Relaxed structures: MgInAlSe4

In MgInAlSe4, a fraction x of the Se atoms was replaced by S. Every composition used one cell of 7 atoms with 4 of these sites, and the atoms and the lattice relaxed.

MgInAlSe4 (I-4), relaxed in r2SCAN+D4:
{"group": "I-4", "cell": {"a": 5.89, "c": 10.907}, "sites": [["Al", "2d", 0, 0.5, 0.75], ["In", "2b", 0, 0, 0.5], ["Mg", "2a", 0, 0, 0], ["Se", "8g", 0.2472, 0.2496, 0.8597]]}

MgInAlSe3S (P1), relaxed in PBEsol:
7
Lattice="-1.7547 6.4923 -0.0487 -6.739 -0.0038 -0.0133 4.255 -3.2728 4.1773" pbc="T T T"
Se -6.728 2.57 -0.026
S -4.162 5.754 0.036
Se 1.191 -0.968 2.045
Al -3.344 -0.027 2.018
Se -3.002 2.346 2.053
In 0.021 -0.008 4.143
Mg 2.435 3.212 4.125

MgInAlSe2S2 (C2), relaxed in PBEsol:
{"group": "C2", "cell": {"a": 8.07, "b": 10.507, "c": 5.725, "beta": 133.71}, "sites": [["Al", "2b", 0, 0.2543, 0.5], ["In", "2a", 0, 0.5, 0], ["Mg", "2a", 0, 0.9906, 0], ["S", "4c", 0.2363, 0.3601, 0.9762], ["Se", "4c", 0.2457, 0.6425, 0.5083]]}

MgInAlSe2S2 (C2), relaxed in r2SCAN+D4:
{"group": "C2", "cell": {"a": 8.094, "b": 10.569, "c": 5.748, "beta": 133.86}, "sites": [["Al", "2b", 0, 0.2546, 0.5], ["In", "2a", 0, 0.4994, 0], ["Mg", "2a", 0, 0.9909, 0], ["S", "4c", 0.2343, 0.3623, 0.9702], ["Se", "4c", 0.2497, 0.1403, 0.4913]]}

MgInAlSeS3 (P1), relaxed in PBEsol:
7
Lattice="-1.6741 6.2994 -0.0138 -6.6121 -0.0531 0.03 4.1248 -3.1369 4.0709" pbc="T T T"
In -4.136 3.127 0.025
S -4.052 5.599 0.086
Se 1.168 -0.968 2.017
Al -3.272 -0.012 2.059
S -3.06 2.234 2.069
S -2.391 -0.707 4.02
Mg -2.525 -3.155 4.062

MgInAlS4 (I-4), relaxed in PBEsol:
{"group": "I-4", "cell": {"a": 5.679, "c": 10.213}, "sites": [["Al", "2d", 0, 0.5, 0.75], ["In", "2b", 0, 0, 0.5], ["Mg", "2a", 0, 0, 0], ["S", "8g", 0.2424, 0.7445, 0.8605]]}

MgInAlS4 (I-4), relaxed in r2SCAN+D4:
{"group": "I-4", "cell": {"a": 5.684, "c": 10.268}, "sites": [["Al", "2d", 0, 0.5, 0.75], ["In", "2b", 0, 0, 0.5], ["Mg", "2a", 0, 0, 0], ["S", "8g", 0.2388, 0.2578, 0.8622]]}
